Relaxed structures: HfCoNiGa

In HfCoNiGa, one Ga atom in 8 was replaced by Al, Ge or Hg. All runs used one cell of 32 atoms, in which the atoms and the lattice relaxed.

Al substituting for Ga in HfCoNiGa (F-43m), 1 in 8, spin-polarized, relaxed in r2SCAN:
{"group": "F-43m", "cell": {"a": 12.091}, "sites": [["Al", "4d", 0.25, 0.25, 0.75], ["Co", "16e", 0.1247, 0.1247, 0.1247], ["Co", "16e", 0.1256, 0.1256, 0.6256], ["Ga", "4c", 0.25, 0.25, 0.25], ["Ga", "24f", 0, 0, 0.25], ["Hf", "4a", 0, 0, 0], ["Hf", "4b", 0, 0, 0.5], ["Hf", "24g", 0.0006, 0.25, 0.25], ["Ni", "16e", 0.1248, 0.1248, 0.3752], ["Ni", "16e", 0.1258, 0.1258, 0.8742]]}

Al substituting for Ga in HfCoNiGa (F-43m), 1 in 8, spin-polarized, relaxed in PBEsol:
{"group": "F-43m", "cell": {"a": 11.955}, "sites": [["Al", "4d", 0.25, 0.25, 0.75], ["Co", "16e", 0.1248, 0.1248, 0.1248], ["Co", "16e", 0.1258, 0.1258, 0.6258], ["Ga", "4c", 0.25, 0.25, 0.25], ["Ga", "24f", 0, 0, 0.2499], ["Hf", "4a", 0, 0, 0], ["Hf", "4b", 0, 0, 0.5], ["Hf", "24g", 0.0007, 0.25, 0.25], ["Ni", "16e", 0.1246, 0.1246, 0.3754], ["Ni", "16e", 0.1257, 0.1257, 0.8743]]}

Ge substituting for Ga in HfCoNiGa (F-43m), 1 in 8, spin-polarized, relaxed in r2SCAN:
{"group": "F-43m", "cell": {"a": 12.088}, "sites": [["Co", "16e", 0.1251, 0.1251, 0.1251], ["Co", "16e", 0.1255, 0.1255, 0.6255], ["Ga", "4c", 0.25, 0.25, 0.25], ["Ga", "24f", 0, 0, 0.2502], ["Ge", "4d", 0.25, 0.25, 0.75], ["Hf", "4a", 0, 0, 0], ["Hf", "4b", 0, 0, 0.5], ["Hf", "24g", 0.0005, 0.25, 0.25], ["Ni", "16e", 0.125, 0.125, 0.375], ["Ni", "16e", 0.1252, 0.1252, 0.8748]]}

Ge substituting for Ga in HfCoNiGa (F-43m), 1 in 8, spin-polarized, relaxed in PBEsol:
{"group": "F-43m", "cell": {"a": 11.949}, "sites": [["Co", "16e", 0.1251, 0.1251, 0.1251], ["Co", "16e", 0.126, 0.126, 0.626], ["Ga", "4c", 0.25, 0.25, 0.25], ["Ga", "24f", 0, 0, 0.2502], ["Ge", "4d", 0.25, 0.25, 0.75], ["Hf", "4a", 0, 0, 0], ["Hf", "4b", 0, 0, 0.5], ["Hf", "24g", 0.0005, 0.25, 0.25], ["Ni", "16e", 0.1248, 0.1248, 0.3752], ["Ni", "16e", 0.1249, 0.1249, 0.8751]]}

Hg substituting for Ga in HfCoNiGa (F-43m), 1 in 8, spin-polarized, relaxed in r2SCAN:
{"group": "F-43m", "cell": {"a": 12.135}, "sites": [["Co", "16e", 0.1218, 0.1218, 0.6218], ["Co", "16e", 0.1253, 0.1253, 0.1253], ["Ga", "4c", 0.25, 0.25, 0.25], ["Ga", "24f", 0, 0, 0.2497], ["Hf", "4a", 0, 0, 0], ["Hf", "4b", 0, 0, 0.5], ["Hf", "24g", 0.0002, 0.25, 0.25], ["Hg", "4d", 0.25, 0.25, 0.75], ["Ni", "16e", 0.1212, 0.1212, 0.8788], ["Ni", "16e", 0.1252, 0.1252, 0.3748]]}

Hg substituting for Ga in HfCoNiGa (F-43m), 1 in 8, spin-polarized, relaxed in PBEsol:
{"group": "F-43m", "cell": {"a": 11.999}, "sites": [["Co", "16e", 0.1208, 0.1208, 0.6208], ["Co", "16e", 0.1254, 0.1254, 0.1254], ["Ga", "4c", 0.25, 0.25, 0.25], ["Ga", "24f", 0, 0, 0.2501], ["Hf", "4a", 0, 0, 0], ["Hf", "4b", 0, 0, 0.5], ["Hf", "24g", 0, 0.25, 0.25], ["Hg", "4d", 0.25, 0.25, 0.75], ["Ni", "16e", 0.1212, 0.1212, 0.8788], ["Ni", "16e", 0.1257, 0.1257, 0.3743]]}
